Bi2ScIn3N6 (C2)

This crystal was modelled from YSc2N3 (Immm; itself made from ScN by substitution) by replacing 75% of the Sc by In in an ordered pattern, then replacing Y by Bi.

We optimised the atoms and lattice with plane-wave r2SCAN in VASP, keeping the symmetry. We then ran G0W0@PBE (VASP) on the result.

Computing times, on virtual CPUs of a shared Intel Xeon server
Method | k-points | One run
r2SCAN (VASP) | 5×5×5 | not given
r2SCAN (GPAW) | 5×5×5 | 7.1 min on 8 CPUs
rSCAN (VASP) | 5×5×5 | not given
HSE06 (VASP) | 3×3×3 | not given
G0W0@PBE (VASP) | 2×2×2 | not given
One run is the wall time to compute the 12-atom cell from scratch, at fixed geometry with those k-points, plus any analysis of its bands, orbitals and charges, which differs between methods.

A machine-learned potential finds that this structure, once disturbed, distorts and gains at least 76 meV per atom. The G0W0@PBE k-mesh misses a band edge, which was reached by a step of 0.48 eV along the r2SCAN bands. Spin-orbit coupling is left out of the properties listed below, though the crystal holds Bi.

{"space_group": "C2 (No. 5)", "abc_angstrom": [5.937, 10.184, 5.939], "angles": [90, 111.22, 90], "sites": [["N", "4c", 0.2468, 0.184, 0.7506], ["N", "4c", 0.2437, 0.3196, 0.2614], ["N", "4c", 0.2479, 0.4989, 0.7482], ["In", "2b", 0, 0.6669, 0.5], ["In", "2a", 0, 0.1674, 0], ["In", "2a", 0, 0.8329, 0], ["Sc", "2b", 0, 0.3281, 0.5], ["Bi", "2b", 0, 0.9974, 0.5], ["Bi", "2a", 0, 0.5024, 0]]}

Band gap (eV): r2SCAN gives 0.71, G0W0@PBE gives 0.55
Formation energy (eV/atom): r2SCAN gives 0.017
Volume per atom (Å³): r2SCAN gives 13.95
Harmonic-mean electron mass (m_e): r2SCAN gives 0.281

In r2SCAN the gap is indirect; the valence edge is mainly N p and Bi s. In GPAW, r2SCAN gives a formation energy of 0.060 eV/atom. The hybrid HSE06 in the program VASP disagrees on the band gap, giving 1.06 eV.

At 0 K, the machine-learned potential PET-MAD-S 1.6 finds it unstable, with imaginary vibration at the zone centre (down to 112i cm⁻¹).